Relaxed structures: Hf2ZrSe6

One point defect at a time was put into Hf2ZrSe6: Se vacancy (site 3 of 3); Zr vacancy; Hf-on-Zr antisite. The perfect cell has 36 atoms. Its lattice was held, and the atoms relaxed.

Hf2ZrSe6 (P-3m1), relaxed in PBE+D3(BJ) (GPAW):
{"group": "P-3m1", "cell": {"a": 3.725, "c": 18.181}, "sites": [["Hf", "2c", 0, 0, 0.1671], ["Se", "2d", "1/3", "2/3", 0.08], ["Se", "2d", "1/3", "2/3", 0.4121], ["Se", "2d", "1/3", "2/3", 0.7458], ["Zr", "1b", 0, 0, 0.5]]}

A neutral Se vacancy (site 3 of 3) in Hf2ZrSe6 (P-3m1), 36-atom cell, spin-polarized, relaxed in PBE+D3(BJ) (GPAW):
{"group": "P3m1", "cell": {"a": 7.449, "c": 18.181}, "sites": [["Hf", "1b", "1/3", "2/3", 0.1678], ["Hf", "1b", "1/3", "2/3", 0.8333], ["Hf", "3d", 0.3332, 0.1666, 0.8331], ["Hf", "3d", 0.341, 0.1705, 0.1658], ["Se", "1a", 0, 0, 0.5883], ["Se", "1a", 0, 0, 0.9203], ["Se", "1c", "2/3", "1/3", 0.0779], ["Se", "1c", "2/3", "1/3", 0.4123], ["Se", "1c", "2/3", "1/3", 0.7461], ["Se", "3d", 0.002, 0.501, 0.5874], ["Se", "3d", 0.1651, 0.3302, 0.0814], ["Se", "3d", 0.1653, 0.3307, 0.4111], ["Se", "3d", 0.1669, 0.3337, 0.7462], ["Se", "3d", 0.5001, 0.0002, 0.9206], ["Se", "3d", 0.5014, 0.0028, 0.2548], ["Zr", "1b", "1/3", "2/3", 0.4981], ["Zr", "3d", 0.3334, 0.1667, 0.5002]]}

A neutral Zr vacancy in Hf2ZrSe6 (P-3m1), 36-atom cell, spin-polarized, relaxed in PBE+D3(BJ) (GPAW):
{"group": "P-3m1", "cell": {"a": 7.449, "c": 18.181}, "sites": [["Hf", "2c", 0, 0, 0.169], ["Hf", "6i", 0.0001, 0.5, 0.8301], ["Se", "2d", "1/3", "2/3", 0.0825], ["Se", "2d", "1/3", "2/3", 0.4111], ["Se", "2d", "1/3", "2/3", 0.7423], ["Se", "6i", 0.1633, 0.3265, 0.5821], ["Se", "6i", 0.1662, 0.3323, 0.2566], ["Se", "6i", 0.1671, 0.3342, 0.9178], ["Zr", "3f", 0, 0.5, 0.5]]}

A neutral Hf-on-Zr antisite in Hf2ZrSe6 (P-3m1), 36-atom cell, relaxed in PBE+D3(BJ) (GPAW):
{"group": "P-3m1", "cell": {"a": 7.449, "c": 18.181}, "sites": [["Hf", "1b", 0, 0, 0.5], ["Hf", "2c", 0, 0, 0.1669], ["Hf", "6i", 0, 0.5, 0.833], ["Se", "2d", "1/3", "2/3", 0.0799], ["Se", "2d", "1/3", "2/3", 0.4121], ["Se", "2d", "1/3", "2/3", 0.7459], ["Se", "6i", 0.1658, 0.3315, 0.5876], ["Se", "6i", 0.1667, 0.3333, 0.9201], ["Se", "6i", 0.1667, 0.3334, 0.254], ["Zr", "3f", 0, 0.5, 0.5]]}
